Magnetic moments of Li3Co3MnO8 (R-3m)

The starting structure is Materials Project mp-774219.

VASP relaxed the atoms and the lattice in PBE+U, with PBE PAW potentials (Li_sv, O, Mn_pv, Co), a 520 eV cutoff, Gaussian smearing of 0.05 eV, U = 3.9 eV on Mn d, U = 3.32 eV on Co d and 5×5×5 k-points along the computed cell's own vectors. r2SCAN was run once at that geometry, with no U, from the same starting spins. The spins are collinear and spin–orbit coupling is left out, so no moment has an orbital part. An atom's moment is the part within a sphere round it, so the atoms' moments needn't add up to the cell's. In a test, such moments on V to Ni lay typically 0.2 to 0.4 μB from measured ordered moments.

Computing times, on virtual CPUs of a shared server
Method | k-points | Work | Runs | Total CPU time
PBE+U (VASP) | 5×5×5 | 1 cell of 15 atoms, relaxed | 8 | 3.4 h
r2SCAN (VASP) | 5×5×5 | 1 cell of 15 atoms, fixed geometry | 1 | 14 min
A total includes any relaxation, mostly from another method's geometry, and further runs for band edges, spin states, other properties or references, whose cells and meshes can differ.

The PBE+U formation energy is against the pure elements, each relaxed by the same method but with no U on Mn or Co. It includes the fitted corrections of Wang et al. (2021) that the Materials Project uses: −0.687 eV for each O, −1.668 eV for each Mn and −1.638 eV for each Co. In a test on known compounds, such values lay typically 0.05 eV per atom from measured enthalpies, and over 0.18 in one case of ten. It doesn't show whether the crystal is stable against other compounds.

Property | Method and value
Net spin moment of the 15-atom cell | PBE+U gives 3.00 μB, r2SCAN gives 3.00 μB
Formation energy | PBE+U gives −1.786 eV/atom
Volume | PBE+U gives 8.93 Å³ per atom

In PBE+U the state given has parallel spins, and a gap at the computed k-points. Its spins started with sizes of 5 μB on Mn and 0.6 μB on Co. The crystal was relaxed from a start with parallel spins. No other order was tried, so the true one is left open. The same was done from high starting moments on Co, which ended 104 meV per atom higher, with up to 3.1 μB on Co. The relaxation kept the symmetry of the atoms and their starting spins. Any distortions of under 0.02 Å were then averaged out.

The crystal is trigonal (R-3m). Its 15-atom cell in POSCAR format:
Li3Co3MnO8
1.0
2.8306 1.6342 4.8251
-2.8306 1.6342 4.8251
0 -3.2685 4.8251
Li O Mn Co
3 8 1 3
Direct
0 0.5 0
0.5 0 0
0 0 0.5
0.742 0.2355 0.2355
0.2355 0.742 0.2355
0.2355 0.2355 0.742
0.7381 0.7381 0.7381
0.2619 0.2619 0.2619
0.7645 0.7645 0.258
0.7645 0.258 0.7645
0.258 0.7645 0.7645
0 0 0
0.5 0.5 0
0.5 0 0.5
0 0.5 0.5

Spin moments in μB, in the same order of atoms:
PBE+U: 0.00 0.00 0.00 −0.03 −0.03 −0.03 0.00 0.00 −0.03 −0.03 −0.03 3.08 0.02 0.02 0.02
r2SCAN: 0.00 0.00 0.00 0.00 0.00 0.00 0.00 0.00 0.00 0.00 0.00 2.88 0.02 0.02 0.02